Relaxed structures: AgP2BiSe6

Sheets with different numbers of (0001) layers were taken from layered AgP2BiSe6, stacked as in the bulk. Each sheet stands free in vacuum, and its atoms and in-plane lattice relaxed.

AgP2BiSe6 (R-3), relaxed in r2SCAN+D3(BJ):
{"group": "R-3", "cell": {"a": 6.662, "c": 39.958}, "sites": [["Ag", "6c", 0, 0, 0.4068], ["Bi", "6c", 0, 0, 0.0874], ["P", "6c", 0, 0, 0.221], ["P", "6c", 0, 0, 0.2777], ["Se", "18f", 0.0003, 0.6263, 0.1275], ["Se", "18f", 0.0115, 0.3641, 0.3716]]}

AgP2BiSe6 (R-3), relaxed in r2SCAN+rVV10:
{"group": "R-3", "cell": {"a": 6.665, "c": 40.022}, "sites": [["Ag", "6c", 0, 0, 0.4069], ["Bi", "6c", 0, 0, 0.0874], ["P", "6c", 0, 0, 0.221], ["P", "6c", 0, 0, 0.2777], ["Se", "18f", 0.0009, 0.6263, 0.1274], ["Se", "18f", 0.0114, 0.3637, 0.3716]]}

A sheet of AgP2BiSe6 (R-3), 1 layer, relaxed in r2SCAN+D3(BJ):
10
Lattice="6.6663 0 0 -3.3332 5.7732 0 0 0 16.5754" pbc="T T F"
Se 1.004 2.024 6.487
Se -2.082 3.892 6.487
Se 1.079 5.63 6.487
P 0 3.849 7.168
Ag 3.333 1.924 8.08
Bi 0 0 8.384
P 0 3.849 9.44
Se -1.182 2.124 10.074
Se 2.085 3.687 10.074
Se -0.902 5.735 10.074

A sheet of AgP2BiSe6 (R-3), 1 layer, relaxed in r2SCAN+rVV10:
10
Lattice="6.6606 0 0 -3.3303 5.7683 0 0 0 16.5754" pbc="T T F"
Se 1.001 2.018 6.489
Se -2.083 3.892 6.489
Se 1.082 5.626 6.489
P 0 3.846 7.17
Ag 3.33 1.923 8.071
Bi 0 0 8.39
P 0 3.846 9.442
Se -1.192 2.125 10.072
Se 2.086 3.674 10.072
Se -0.894 5.738 10.072

A sheet of AgP2BiSe6 (R-3), 2 layers, relaxed in r2SCAN+D3(BJ):
20
Lattice="6.6607 0 0 -3.3303 5.7683 0 0 0 23.1257" pbc="T T F"
Se 0.97 2.001 6.413
Se -2.083 3.928 6.413
Se 1.113 5.608 6.413
P 0 3.846 7.093
Ag 3.33 1.923 7.93
Bi 0 0 8.35
P 0 3.846 9.365
Se -1.22 2.143 9.991
Se 2.085 3.64 9.991
Se -0.865 5.753 9.991
Se 4.576 0.205 13.135
Se 1.22 1.703 13.135
Se 4.195 3.86 13.135
P 0 0 13.761
Bi 0 3.846 14.776
Ag 3.33 1.923 15.196
P 0 0 16.032
Se -0.97 1.845 16.713
Se 2.218 4.006 16.713
Se -1.248 5.686 16.713

A sheet of AgP2BiSe6 (R-3), 2 layers, relaxed in r2SCAN+rVV10:
20
Lattice="6.6589 0 0 -3.3294 5.7668 0 0 0 23.1257" pbc="T T F"
Se 0.966 1.996 6.41
Se -2.084 3.932 6.41
Se 1.117 5.605 6.41
P 0 3.845 7.092
Ag 3.329 1.922 7.908
Bi 0 0 8.352
P 0 3.845 9.364
Se -1.229 2.144 9.986
Se 2.087 3.63 9.986
Se -0.858 5.759 9.986
Se 4.572 0.214 13.139
Se 1.229 1.7 13.139
Se 4.187 3.852 13.139
P 0 0 13.762
Bi 0 3.845 14.774
Ag 3.329 1.922 15.218
P 0 0 16.034
Se -0.966 1.848 16.716
Se 2.212 4.006 16.716
Se -1.246 5.679 16.716

A sheet of AgP2BiSe6 (R-3), 3 layers, relaxed in r2SCAN+D3(BJ):
30
Lattice="6.6622 0 0 -3.3311 5.7697 0 0 0 29.5456" pbc="T T F"
Se 0.985 2.01 6.315
Se -2.083 3.912 6.315
Se 1.098 5.618 6.315
P 0 3.846 6.992
Ag 3.331 1.923 7.868
Bi 0 0 8.236
P 0 3.846 9.264
Se -1.205 2.135 9.895
Se 2.084 3.659 9.895
Se -0.88 5.746 9.895
Se 4.574 0.241 13.036
Se 1.253 1.688 13.036
Se 4.166 3.841 13.036
P 0 0 13.639
Bi 0 3.846 14.63
Ag 3.331 1.923 15.204
P 0 0 15.905
Se -0.939 1.859 16.6
Se 2.191 4.027 16.6
Se -1.251 5.653 16.6
Se 4.277 0.07 19.669
Se 1.253 2.03 19.669
Se 4.463 3.669 19.669
P 3.331 1.923 20.369
Ag 0 0 21.079
Bi 0 3.846 21.627
P 3.331 1.923 22.636
Se 2.091 0.229 23.241
Se 5.418 1.697 23.241
Se 2.484 3.844 23.241

A sheet of AgP2BiSe6 (R-3), 3 layers, relaxed in r2SCAN+rVV10:
30
Lattice="6.6623 0 0 -3.3312 5.7698 0 0 0 29.5456" pbc="T T F"
Se 0.982 2.006 6.31
Se -2.085 3.916 6.31
Se 1.103 5.617 6.31
P 0 3.847 6.989
Ag 3.331 1.923 7.844
Bi 0 0 8.236
P 0 3.847 9.26
Se -1.214 2.137 9.889
Se 2.087 3.65 9.889
Se -0.873 5.752 9.889
Se 4.572 0.246 13.035
Se 1.258 1.687 13.035
Se 4.163 3.837 13.035
P 0 0 13.638
Bi 0 3.847 14.628
Ag 3.331 1.923 15.204
P 0 0 15.906
Se -0.94 1.861 16.602
Se 2.189 4.025 16.602
Se -1.249 5.653 16.602
Se 4.283 0.07 19.673
Se 1.25 2.026 19.673
Se 4.46 3.674 19.673
P 3.331 1.923 20.374
Ag 0 0 21.103
Bi 0 3.847 21.63
P 3.331 1.923 22.641
Se 2.089 0.229 23.245
Se 5.42 1.694 23.245
Se 2.485 3.846 23.245
